Relaxed structures: CoPt2NiSi4

In CoPt2NiSi4, one Ni atom in 4 was replaced by Al, Fe or Cu. All runs used one cell of 32 atoms, in which the atoms and the lattice relaxed.

CoPt2NiSi4 (Pm), relaxed in r2SCAN:
{"group": "Pm", "cell": {"a": 5.334, "b": 3.402, "c": 5.865, "beta": 90.17}, "sites": [["Co", "1b", 0.9972, 0.5, 0.2009], ["Ni", "1b", 0.4954, 0.5, 0.2994], ["Pt", "1a", 0.4974, 0, 0.6821], ["Pt", "1a", 0.9983, 0, 0.8163], ["Si", "1a", 0.174, 0, 0.3984], ["Si", "1a", 0.6908, 0, 0.1054], ["Si", "1b", 0.3201, 0.5, 0.9422], ["Si", "1b", 0.8269, 0.5, 0.5552]]}

Al substituting for Ni in CoPt2NiSi4 (Pm), 1 in 4, relaxed in r2SCAN:
32
Lattice="-5.3202 0 -5.8463 5.3647 0 -5.887 5.3424 -6.918 -0.0203" pbc="T T T"
Ni 2.71 -5.189 -9.987
Ni 2.669 -1.707 -9.994
Si 0.982 -3.46 -9.44
Si 0.866 -0.097 -9.358
Si 4.459 -5.189 -8.489
Si -0.924 -1.772 -8.473
Pt 8.03 -6.865 -7.76
Pt 2.698 -3.436 -7.785
Pt -2.645 -0.023 -7.764
Pt 5.38 -3.452 -6.984
Pt 0.037 -0.007 -6.964
Pt 0.028 -3.418 -6.913
Si 1.72 -5.189 -6.322
Si 7.066 -5.189 -6.207
Si -3.601 -1.74 -6.204
Si 1.741 -1.719 -6.224
Si 3.704 -3.397 -5.347
Si -1.638 -0.062 -5.327
Si -1.615 -3.451 -5.208
Si 3.728 -0.008 -5.228
Co 5.317 -5.189 -4.675
Co 5.334 -1.763 -4.72
Co -0.008 -1.696 -4.7
Co 0.1 -5.189 -4.649
Ni 2.647 -1.752 -4.127
Al 2.588 -5.189 -4.001
Si 0.96 0.001 -3.573
Si 0.843 -3.362 -3.491
Si -0.946 -1.687 -2.607
Si 4.579 -5.189 -2.515
Pt 2.666 -3.512 -1.873
Pt 0.006 -0.041 -1.046

Al substituting for Ni in CoPt2NiSi4 (Pm), 1 in 4, relaxed in PBEsol:
32
Lattice="-5.3094 0 -5.8201 5.3504 0 -5.8574 5.3299 -6.8971 -0.0187" pbc="T T T"
Ni 2.685 -5.173 -9.922
Ni 2.645 -1.694 -9.932
Si 0.985 -3.45 -9.414
Si 0.86 -0.106 -9.327
Si 4.448 -5.173 -8.442
Si -0.926 -1.772 -8.43
Pt 2.696 -3.425 -7.753
Pt 8.018 -6.84 -7.728
Pt -2.633 -0.023 -7.734
Pt 0.031 -3.404 -6.872
Pt 5.373 -3.441 -6.948
Pt 0.043 -0.008 -6.929
Si 1.715 -5.173 -6.299
Si 7.051 -5.173 -6.176
Si -3.588 -1.736 -6.181
Si 1.742 -1.713 -6.199
Si 3.697 -3.392 -5.308
Si -1.632 -0.056 -5.289
Si -1.61 -3.441 -5.162
Si 3.72 -0.008 -5.181
Co 5.288 -5.173 -4.668
Co 5.309 -1.764 -4.709
Co -0.021 -1.685 -4.69
Co 0.089 -5.173 -4.639
Ni 2.625 -1.754 -4.093
Al 2.565 -5.173 -3.967
Si 6.295 -6.896 -3.594
Si 0.839 -3.342 -3.488
Si -0.947 -1.676 -2.591
Si 4.573 -5.173 -2.498
Pt 2.667 -3.506 -1.871
Pt 0.011 -0.045 -1.033

Fe substituting for Ni in CoPt2NiSi4 (Pm), 1 in 4, relaxed in r2SCAN:
32
Lattice="-5.3006 0 -5.8806 5.3101 0 -5.8896 5.3053 -6.8022 -0.0045" pbc="T T T"
Ni 2.634 -5.102 -10.032
Ni 2.642 -1.698 -10.01
Si 6.273 -6.772 -9.453
Si 0.933 -3.393 -9.421
Si 4.367 -5.102 -8.504
Si -0.889 -1.692 -8.489
Pt 2.648 -3.373 -7.763
Pt -2.657 -0.028 -7.759
Pt 2.646 -0.04 -7.73
Pt 5.293 -6.777 -6.966
Pt 0.005 -3.444 -6.979
Pt 5.293 -3.427 -6.966
Si 7.018 -5.102 -6.258
Si 1.751 -5.102 -6.194
Si -3.621 -1.694 -6.212
Si 1.684 -1.707 -6.216
Si 3.641 -6.761 -5.263
Si -1.643 -3.383 -5.283
Si 3.641 -3.442 -5.263
Si 3.662 -0.018 -5.287
Co -0.057 -5.102 -4.695
Co 5.335 -5.102 -4.692
Co -0.015 -1.709 -4.696
Co 5.29 -1.692 -4.7
Fe 2.628 -5.102 -4.133
Ni 2.637 -1.703 -4.124
Si 0.963 -3.431 -3.563
Si 0.929 -0.008 -3.536
Si 4.345 -5.102 -2.65
Si -0.894 -1.709 -2.604
Pt 2.641 -3.362 -1.845
Pt 5.306 -6.759 -1.099

Fe substituting for Ni in CoPt2NiSi4 (Pm), 1 in 4, relaxed in PBEsol:
32
Lattice="-5.2951 0 -5.8592 5.3028 0 -5.8665 5.299 -6.7706 -0.0036" pbc="T T T"
Ni 2.615 -5.078 -9.976
Ni 2.624 -1.689 -9.956
Si 6.27 -6.74 -9.43
Si 0.937 -3.378 -9.399
Si 4.359 -5.078 -8.473
Si -0.888 -1.685 -8.455
Pt 2.649 -3.356 -7.735
Pt -2.65 -0.029 -7.732
Pt 2.647 -0.044 -7.704
Pt 0.01 -3.433 -6.952
Pt 5.291 -6.743 -6.939
Pt 5.291 -3.413 -6.939
Si 1.752 -5.078 -6.172
Si 7.014 -5.078 -6.234
Si -3.619 -1.685 -6.189
Si 1.68 -1.701 -6.192
Si -1.64 -3.369 -5.251
Si 3.659 -0.017 -5.254
Si 3.644 -6.732 -5.227
Si 3.644 -3.424 -5.227
Co -0.066 -5.078 -4.692
Co 5.316 -5.078 -4.688
Co -0.028 -1.7 -4.691
Co 5.271 -1.685 -4.695
Fe 2.614 -5.078 -4.104
Ni 2.62 -1.696 -4.093
Si 0.967 -3.416 -3.563
Si 0.934 -0.008 -3.536
Si 4.335 -5.078 -2.639
Si -0.892 -1.7 -2.592
Pt 2.643 -3.341 -1.841
Pt 5.305 -6.723 -1.092

Cu substituting for Ni in CoPt2NiSi4 (Pm), 1 in 4, relaxed in r2SCAN:
32
Lattice="-5.3321 0 -5.8454 5.3588 0 -5.8699 5.3454 -6.8437 -0.0122" pbc="T T T"
Ni 2.677 -5.133 -9.965
Ni 2.666 -1.696 -9.968
Si 0.956 -3.422 -9.396
Si 0.914 -0.028 -9.366
Si 4.444 -5.133 -8.467
Si -0.919 -1.722 -8.466
Pt 2.678 -6.842 -7.733
Pt 8.023 -6.827 -7.737
Pt 2.678 -3.423 -7.733
Pt 5.364 -3.409 -6.956
Pt 0.004 -3.398 -6.925
Pt 0.019 -0.012 -6.944
Si 1.692 -5.133 -6.241
Si 7.069 -5.133 -6.207
Si -3.611 -1.71 -6.194
Si 1.734 -1.712 -6.206
Si 3.727 -3.393 -5.271
Si -1.619 -0.029 -5.258
Si -1.638 -3.418 -5.221
Si 3.708 -0.004 -5.233
Co 0.005 -5.133 -4.676
Co 5.335 -5.133 -4.693
Co -0.003 -1.703 -4.687
Co 5.343 -1.719 -4.7
Cu 2.632 -5.133 -4.073
Ni 2.653 -1.726 -4.11
Si 0.9 -3.394 -3.509
Si 0.943 0 -3.538
Si 4.476 -5.133 -2.577
Si -0.932 -1.7 -2.608
Pt 2.664 -3.439 -1.867
Pt -0.01 -0.024 -1.067

Cu substituting for Ni in CoPt2NiSi4 (Pm), 1 in 4, relaxed in PBEsol:
32
Lattice="-5.3255 0 -5.8274 5.3477 0 -5.8476 5.3366 -6.8099 -0.0101" pbc="T T T"
Ni 2.655 -5.107 -9.915
Ni 2.644 -1.686 -9.919
Si 0.958 -3.406 -9.376
Si 0.913 -0.03 -9.345
Si 4.433 -5.107 -8.434
Si -0.923 -1.715 -8.435
Pt 8.015 -6.789 -7.714
Pt 2.679 -3.405 -7.712
Pt -2.658 0 -7.701
Pt 0.008 -3.378 -6.897
Pt 5.359 -3.392 -6.928
Pt 0.023 -0.013 -6.917
Si 1.69 -5.107 -6.222
Si 7.057 -5.107 -6.182
Si -3.603 -1.703 -6.176
Si 1.734 -1.702 -6.186
Si -1.634 -3.401 -5.19
Si 3.718 -3.38 -5.24
Si -1.619 -0.025 -5.23
Si 3.703 -0.004 -5.2
Co -0.004 -5.107 -4.67
Co 5.311 -5.107 -4.686
Co -0.015 -1.693 -4.681
Co 5.322 -1.712 -4.691
Ni 2.632 -1.719 -4.081
Cu 2.612 -5.107 -4.047
Si 0.902 -3.375 -3.508
Si 0.947 0.001 -3.539
Si 4.467 -5.107 -2.564
Si -0.934 -1.69 -2.598
Pt 2.667 -3.425 -1.866
Pt -0.003 -0.027 -1.06
